Relaxed structures: Ga5AlSb6

In Ga5AlSb6, one Ga atom in 10 (site 2 of 3) was replaced by Zn, In or Sn. All runs used one cell of 24 atoms, in which the atoms and the lattice relaxed.

Ga5AlSb6 (Pmm2), relaxed in r2SCAN+D3(BJ)-ATM (our DFT code):
{"group": "Pmm2", "cell": {"a": 4.328, "b": 12.978, "c": 6.102}, "sites": [["Al", "1d", 0.5, 0.5, 0.501], ["Ga", "1a", 0, 0, 0.9998], ["Ga", "2g", 0, 0.3324, 0.0004], ["Ga", "2h", 0.5, 0.1661, 0.4998], ["Sb", "1b", 0, 0.5, 0.7525], ["Sb", "1c", 0.5, 0, 0.2492], ["Sb", "2g", 0, 0.1664, 0.749], ["Sb", "2h", 0.5, 0.3324, 0.2495]]}

Zn substituting for Ga (site 2 of 3) in Ga5AlSb6 (Pmm2), 1 in 10, relaxed in r2SCAN (our DFT code):
24
Lattice="4.3337 0.0111 6.1072 -4.3337 0.0111 6.1072 0 -13.0545 -0.0236" pbc="T T T"
Ga 0.002 -4.338 0.012
Sb 0.028 -10.886 1.513
Sb 0.007 -6.54 1.499
Sb 0.007 -2.163 1.526
Zn 2.167 -10.868 3.035
Al -2.167 -6.533 3.046
Al 2.167 -6.527 3.07
Ga -2.167 -2.147 3.061
Ga 2.167 -2.147 3.087
Sb 2.167 -13.02 4.521
Sb 2.167 -8.737 4.533
Sb -2.167 -13.033 4.558
Sb -2.167 -8.729 4.566
Sb -2.167 -4.334 4.572
Sb 2.167 -4.333 4.58
Ga 0.027 -13.021 6.083
Ga 4.307 -13.021 6.083
Ga 0.026 -8.718 6.088
Ga 4.307 -8.718 6.088
Ga -0.002 -4.327 6.12
Sb -0.028 -10.875 7.62
Sb -0.007 -6.529 7.607
Sb -0.007 -2.152 7.633
Ga 2.167 -10.867 9.097

Zn substituting for Ga (site 2 of 3) in Ga5AlSb6 (Pmm2), 1 in 10, relaxed in PBEsol (our DFT code):
24
Lattice="4.3167 0.0126 6.0788 -4.3167 0.0126 6.0788 0 -13.0094 -0.0269" pbc="T T T"
Ga 0.002 -4.322 0.012
Sb 0.034 -10.849 1.508
Sb 0.007 -6.519 1.488
Sb 0.007 -2.154 1.517
Al -2.158 -6.51 3.033
Ga -2.158 -2.136 3.046
Al 2.158 -6.505 3.057
Ga 2.158 -2.137 3.072
Sb -2.158 -12.985 4.536
Sb 2.158 -12.968 4.491
Sb -2.158 -8.702 4.546
Sb 2.158 -8.716 4.506
Sb -2.158 -4.315 4.55
Sb 2.158 -4.315 4.559
Ga 0.029 -12.973 6.05
Ga 4.288 -12.973 6.05
Ga 0.028 -8.688 6.058
Ga 4.289 -8.688 6.058
Ga -0.002 -4.309 6.091
Sb -0.034 -10.837 7.586
Sb -0.007 -6.506 7.566
Sb -0.007 -2.141 7.596
Zn -2.158 -10.818 9.094
Ga 2.158 -10.827 9.051

Zn substituting for Ga (site 2 of 3) in Ga5AlSb6 (Pmm2), 1 in 10, relaxed in r2SCAN+D3(BJ)-ATM (our DFT code):
24
Lattice="4.3147 0.0083 6.0895 -4.3147 0.0083 6.0895 0 -12.9817 -0.0177" pbc="T T T"
Ga 0.002 -4.314 0.013
Sb 0.029 -10.825 1.516
Sb 0.007 -6.503 1.498
Sb 0.007 -2.15 1.524
Al -2.157 -6.498 3.04
Al 2.157 -6.494 3.061
Ga -2.157 -2.136 3.053
Ga 2.157 -2.137 3.077
Sb 2.157 -12.948 4.516
Sb 2.157 -8.691 4.525
Sb -2.157 -12.961 4.554
Sb -2.157 -8.682 4.559
Sb -2.157 -4.31 4.562
Sb 2.157 -4.31 4.57
Ga 0.027 -12.952 6.07
Ga 4.288 -12.952 6.07
Ga 0.027 -8.674 6.073
Ga 4.288 -8.674 6.073
Ga -0.002 -4.306 6.102
Sb -0.029 -10.817 7.606
Sb -0.007 -6.495 7.587
Sb -0.007 -2.142 7.613
Zn -2.157 -10.803 9.118
Ga 2.157 -10.811 9.076

Zn substituting for Ga (site 2 of 3) in Ga5AlSb6 (Pmm2), 1 in 10, relaxed in HSE06 (VASP):
24
Lattice="4.3372 -0.0007 6.1329 -4.3372 -0.0007 6.1329 0 -13.0293 0.0015" pbc="T T T"
Ga 0.001 -4.335 0.016
Sb 0.026 -10.861 1.535
Sb 0.007 -6.523 1.524
Sb 0.008 -2.16 1.542
Zn 2.169 -10.863 3.069
Al -2.169 -6.527 3.068
Al 2.169 -6.523 3.087
Ga -2.169 -2.155 3.074
Ga 2.169 -2.161 3.1
Sb -2.169 -13.013 4.605
Sb 2.169 -13.01 4.577
Sb -2.169 -8.712 4.605
Sb 2.169 -8.712 4.574
Sb -2.169 -4.334 4.604
Sb 2.169 -4.335 4.613
Ga 0.027 -13.017 6.132
Ga 4.31 -13.017 6.132
Ga 0.028 -8.711 6.127
Ga 4.309 -8.711 6.127
Ga -0.001 -4.335 6.149
Sb -0.026 -10.862 7.667
Sb -0.007 -6.524 7.657
Sb -0.008 -2.16 7.675
Ga 2.169 -10.864 9.155

Zn substituting for Ga (site 2 of 3) in Ga5AlSb6 (Pmm2), 1 in 10, relaxed in LDA (CP2K):
24
Lattice="4.2808 0.0106 6.0314 -4.2808 0.0106 6.0314 0 -12.8821 -0.0226" pbc="T T T"
Ga 0.002 -4.282 0.012
Sb 0.034 -10.742 1.5
Sb 0.007 -6.455 1.484
Sb 0.007 -2.133 1.507
Al -2.14 -6.448 3.01
Al 2.14 -6.444 3.033
Ga -2.14 -2.118 3.022
Ga 2.14 -2.119 3.046
Sb -2.14 -12.858 4.504
Sb 2.14 -12.842 4.462
Sb -2.14 -8.615 4.513
Sb 2.14 -8.629 4.475
Sb -2.14 -4.276 4.516
Sb 2.14 -4.277 4.525
Ga 0.027 -12.848 6.005
Ga 4.254 -12.848 6.005
Ga 0.027 -8.604 6.013
Ga 4.254 -8.604 6.013
Ga -0.002 -4.271 6.043
Sb -0.034 -10.731 7.532
Sb -0.007 -6.444 7.515
Sb -0.007 -2.122 7.538
Zn -2.14 -10.715 9.025
Ga 2.14 -10.722 8.982

In substituting for Ga (site 2 of 3) in Ga5AlSb6 (Pmm2), 1 in 10, relaxed in r2SCAN (our DFT code):
24
Lattice="4.371 -0.0002 6.1625 -4.371 -0.0002 6.1625 0 -13.108 0.0005" pbc="T T T"
Ga 0.003 -4.358 0.005
Sb -0.087 -10.927 1.462
Sb 0.007 -6.54 1.542
Sb 0.008 -2.195 1.563
Ga -2.185 -2.183 3.085
Ga 2.185 -2.229 3.088
Sb -2.185 -8.748 4.619
Sb -2.185 -4.358 4.632
Sb 2.185 -4.36 4.649
Sb -2.185 -0.002 4.62
Sb 2.185 -8.627 4.667
Sb 2.185 -0.122 4.67
Ga -0.001 -8.711 6.157
Ga -0.003 -4.358 6.167
Ga -4.37 -0.039 6.16
Ga -0.001 -0.039 6.16
Sb 0.087 -10.927 7.624
Sb -0.007 -6.54 7.705
Sb -0.008 -2.196 7.726
In -2.185 -10.93 9.242
Ga 2.185 -10.93 9.236
Al -2.185 -6.506 9.24
Al 2.185 -6.549 9.241
Ga 0.001 -8.711 12.32

In substituting for Ga (site 2 of 3) in Ga5AlSb6 (Pmm2), 1 in 10, relaxed in PBEsol (our DFT code):
24
Lattice="4.3554 -0.0002 6.1345 -4.3554 -0.0002 6.1345 0 -13.062 0.0004" pbc="T T T"
Ga 0.003 -4.342 0.005
Sb -0.087 -10.889 1.456
Sb 0.006 -6.517 1.533
Sb 0.008 -2.188 1.556
Ga -2.178 -2.175 3.069
Ga 2.178 -2.221 3.072
Sb -2.178 -8.72 4.6
Sb 2.178 -8.599 4.647
Sb -2.178 -4.34 4.612
Sb 2.178 -4.343 4.63
Sb 2.178 -0.12 4.648
Sb -2.178 -0.003 4.599
Ga -0.001 -8.681 6.129
Ga -0.003 -4.342 6.139
Ga -4.353 -0.039 6.132
Ga -0.002 -0.039 6.132
Sb 0.087 -10.889 7.59
Sb -0.006 -6.517 7.668
Sb -0.008 -2.188 7.691
In -2.178 -10.891 9.199
Ga 2.178 -10.893 9.196
Al -2.178 -6.482 9.197
Al 2.178 -6.526 9.2
Ga 0.001 -8.681 12.264

In substituting for Ga (site 2 of 3) in Ga5AlSb6 (Pmm2), 1 in 10, relaxed in r2SCAN+D3(BJ)-ATM (our DFT code):
24
Lattice="4.3526 -0.0003 6.1361 -4.3526 -0.0003 6.1361 0 -13.0526 0.0006" pbc="T T T"
Ga 0.003 -4.339 0.005
Sb -0.087 -10.881 1.455
Sb 0.006 -6.512 1.535
Sb 0.008 -2.186 1.557
Ga -2.176 -2.174 3.071
Ga 2.176 -2.22 3.074
Sb -2.176 -8.712 4.599
Sb 2.176 -8.589 4.648
Sb -2.176 -4.339 4.612
Sb 2.176 -4.342 4.63
Sb -2.176 -0.003 4.6
Sb 2.176 -0.123 4.651
Ga -0.001 -8.674 6.131
Ga -0.003 -4.339 6.141
Ga -4.35 -0.039 6.134
Ga -0.002 -0.039 6.134
Sb 0.087 -10.881 7.591
Sb -0.006 -6.512 7.671
Sb -0.008 -2.186 7.693
In -2.176 -10.884 9.203
Ga 2.176 -10.885 9.198
Al -2.176 -6.478 9.199
Al 2.176 -6.522 9.201
Ga 0.001 -8.675 12.267

In substituting for Ga (site 2 of 3) in Ga5AlSb6 (Pmm2), 1 in 10, relaxed in HSE06 (VASP):
24
Lattice="4.3672 -0.0002 6.1688 -4.3672 -0.0002 6.1688 0 -13.1139 0.0005" pbc="T T T"
Ga 0.003 -4.362 0.006
Sb -0.083 -10.932 1.464
Sb 0.006 -6.543 1.545
Sb 0.008 -2.197 1.56
In 2.184 -10.932 3.085
Al -2.184 -6.552 3.084
Ga -2.184 -2.186 3.089
Ga 2.184 -2.228 3.091
Sb -2.184 -8.749 4.623
Sb -2.184 -4.364 4.634
Sb 2.184 -4.364 4.65
Sb -2.184 -0.003 4.622
Sb 2.184 -8.632 4.669
Sb 2.184 -0.116 4.67
Ga -0.001 -8.715 6.167
Ga -0.003 -4.363 6.175
Ga -4.366 -0.038 6.168
Ga -0.002 -0.038 6.168
Sb 0.083 -10.932 7.633
Sb -0.006 -6.543 7.714
Sb -0.008 -2.197 7.729
Ga 2.184 -10.933 9.248
Al -2.184 -6.511 9.252
Ga 0.001 -8.715 12.335

In substituting for Ga (site 2 of 3) in Ga5AlSb6 (Pmm2), 1 in 10, relaxed in LDA (CP2K):
24
Lattice="4.3166 -0.0002 6.0798 -4.3166 -0.0002 6.0798 0 -12.9432 0.0004" pbc="T T T"
Ga 0.003 -4.303 0.005
Sb -0.085 -10.789 1.443
Sb 0.007 -6.457 1.523
Sb 0.008 -2.167 1.542
Ga -2.158 -2.158 3.041
Ga 2.158 -2.202 3.045
Sb -2.158 -8.638 4.557
Sb 2.158 -8.519 4.605
Sb -2.158 -4.304 4.57
Sb 2.158 -4.307 4.588
Sb 2.158 -0.12 4.607
Sb -2.158 -0.003 4.556
Ga -0.002 -8.601 6.074
Ga -0.003 -4.303 6.085
Ga -4.313 -0.038 6.077
Ga -0.003 -0.038 6.077
Sb 0.085 -10.789 7.523
Sb -0.007 -6.457 7.603
Sb -0.008 -2.168 7.621
In -2.158 -10.793 9.118
Ga 2.158 -10.791 9.112
Al 2.158 -6.467 9.117
Al -2.158 -6.425 9.116
Ga 0.002 -8.601 12.154

Sn substituting for Ga (site 2 of 3) in Ga5AlSb6 (Pmm2), 1 in 10, relaxed in r2SCAN (our DFT code):
24
Lattice="4.3707 -0.0002 6.1871 -4.3707 -0.0002 6.1871 0 -13.2531 0.0005" pbc="T T T"
Sb -0.12 -11.046 1.446
Sb -0.001 -6.6 1.544
Sb -0.001 -2.231 1.556
Ga -2.185 -11.051 3.141
Sn 2.185 -11.052 3.109
Al -2.185 -6.607 3.096
Ga -2.185 -2.222 3.098
Sb -2.185 -8.828 4.627
Sb -2.185 -4.406 4.641
Sb -2.185 -0.019 4.627
Sb 2.185 -8.689 4.701
Sb 2.185 -4.41 4.656
Sb 2.185 -0.159 4.705
Ga -4.344 -8.786 6.198
Ga -0.026 -8.786 6.198
Ga -4.366 -4.408 6.184
Ga -0.004 -4.408 6.184
Ga -4.344 -0.056 6.202
Ga -0.027 -0.056 6.202
Sb 0.12 -11.047 7.633
Sb 0.001 -6.6 7.731
Sb 0.001 -2.232 7.743
Al -2.185 -6.56 9.262
Ga -2.185 -2.274 9.265

Sn substituting for Ga (site 2 of 3) in Ga5AlSb6 (Pmm2), 1 in 10, relaxed in PBEsol (our DFT code):
24
Lattice="4.3553 -0.0001 6.1598 -4.3553 -0.0001 6.1598 0 -13.2039 0.0002" pbc="T T T"
Sb -0.124 -11.005 1.439
Sb -0.003 -6.575 1.534
Sb -0.003 -2.224 1.549
Ga -2.178 -11.011 3.133
Sn 2.178 -11.012 3.091
Al -2.178 -6.581 3.084
Ga -2.178 -2.214 3.083
Sb -2.178 -8.796 4.607
Sb -2.178 -4.387 4.622
Sb 2.178 -4.39 4.636
Sb -2.178 -0.021 4.606
Sb 2.178 -8.663 4.683
Sb 2.178 -0.156 4.687
Ga -4.326 -8.755 6.171
Ga -0.029 -8.755 6.171
Ga -4.351 -4.391 6.155
Ga -0.005 -4.391 6.155
Ga -4.325 -0.055 6.175
Ga -0.03 -0.055 6.175
Sb 0.124 -11.006 7.599
Sb 0.003 -6.575 7.694
Sb 0.003 -2.224 7.708
Al -2.178 -6.537 9.219
Ga -2.178 -2.261 9.22

Sn substituting for Ga (site 2 of 3) in Ga5AlSb6 (Pmm2), 1 in 10, relaxed in r2SCAN+D3(BJ)-ATM (our DFT code):
24
Lattice="4.3517 -0.0003 6.1589 -4.3517 -0.0003 6.1589 0 -13.1991 0.0006" pbc="T T T"
Sb -0.121 -11.001 1.438
Sb -0.001 -6.573 1.536
Sb -0.001 -2.222 1.55
Ga -2.176 -11.007 3.127
Sn 2.176 -11.007 3.096
Al -2.176 -6.58 3.082
Ga -2.176 -2.213 3.084
Sb -2.176 -8.793 4.606
Sb -2.176 -4.388 4.621
Sb 2.176 -4.392 4.635
Sb -2.176 -0.019 4.606
Sb 2.176 -8.651 4.679
Sb 2.176 -0.161 4.683
Ga -4.325 -8.751 6.17
Ga -0.026 -8.751 6.17
Ga -4.347 -4.39 6.156
Ga -0.004 -4.39 6.156
Ga -4.325 -0.056 6.174
Ga -0.027 -0.056 6.174
Sb 0.121 -11.002 7.597
Sb 0.001 -6.573 7.695
Sb 0.001 -2.222 7.708
Al -2.176 -6.532 9.219
Ga -2.176 -2.266 9.222

Sn substituting for Ga (site 2 of 3) in Ga5AlSb6 (Pmm2), 1 in 10, relaxed in HSE06 (VASP):
24
Lattice="4.3681 0.0002 6.1891 -4.3681 0.0002 6.1891 0 -13.2492 -0.0004" pbc="T T T"
Sb -0.118 -11.043 1.449
Sb -0.001 -6.598 1.545
Sb -0.001 -2.23 1.553
Ga -2.184 -11.044 3.143
Sn 2.184 -11.044 3.11
Al -2.184 -6.605 3.098
Ga -2.184 -2.225 3.098
Sb -2.184 -8.821 4.626
Sb -2.184 -4.41 4.641
Sb -2.184 -0.019 4.623
Sb 2.184 -8.684 4.699
Sb 2.184 -4.415 4.657
Sb 2.184 -0.154 4.697
Ga -4.343 -8.783 6.202
Ga -0.025 -8.783 6.202
Ga -4.364 -4.408 6.189
Ga -0.004 -4.408 6.189
Ga -4.343 -0.053 6.201
Ga -0.025 -0.053 6.201
Sb 0.118 -11.043 7.638
Sb 0.001 -6.598 7.734
Sb 0.001 -2.229 7.743
Al -2.184 -6.559 9.268
Ga -2.184 -2.276 9.271

Sn substituting for Ga (site 2 of 3) in Ga5AlSb6 (Pmm2), 1 in 10, relaxed in LDA (CP2K):
24
Lattice="4.3166 0.0001 6.1035 -4.3166 0.0001 6.1035 0 -13.0833 -0.0002" pbc="T T T"
Sb -0.114 -10.905 1.433
Sb -0.003 -6.515 1.522
Sb -0.004 -2.202 1.532
Ga -2.158 -10.911 3.103
Sn 2.158 -10.91 3.065
Al -2.158 -6.522 3.054
Ga -2.158 -2.196 3.054
Sb -2.158 -8.714 4.563
Sb 2.158 -8.591 4.637
Sb -2.158 -4.35 4.579
Sb 2.158 -4.351 4.59
Sb 2.158 -0.146 4.641
Sb -2.158 -0.023 4.564
Ga -4.287 -8.677 6.115
Ga -0.03 -8.677 6.115
Ga -4.312 -4.351 6.098
Ga -0.004 -4.351 6.098
Ga -4.287 -0.051 6.118
Ga -0.03 -0.051 6.118
Sb 0.114 -10.904 7.537
Sb 0.003 -6.515 7.626
Sb 0.004 -2.202 7.636
Al -2.158 -6.48 9.135
Ga -2.158 -2.237 9.134
